Relaxed structures: K2HgO2

Films of K2HgO2 were cut with (100) or (110) faces. Each has the bulk's composition, and bare surfaces. The in-plane lattice was held at the bulk's, and all atoms relaxed.

The (110) surface of K2HgO2 (I4/mmm), 8.3 Å film, relaxed in PBEsol (VASP):
15
Lattice="5.5041 0 0 -2.7521 6.9733 0 0 0 18.5041" pbc="T T F"
Hg 2.752 0 6.511
O 2.752 1.981 6.533
K 0 2.412 6.513
K 2.752 4.561 6.513
O 0 4.993 6.533
Hg 0 0 9.252
O 0 1.984 9.252
K 2.752 2.344 9.252
K 0 4.63 9.252
O 2.752 4.989 9.252
Hg 2.752 0 11.993
O 2.752 1.981 11.971
K 0 2.412 11.991
K 2.752 4.561 11.991
O 0 4.993 11.971
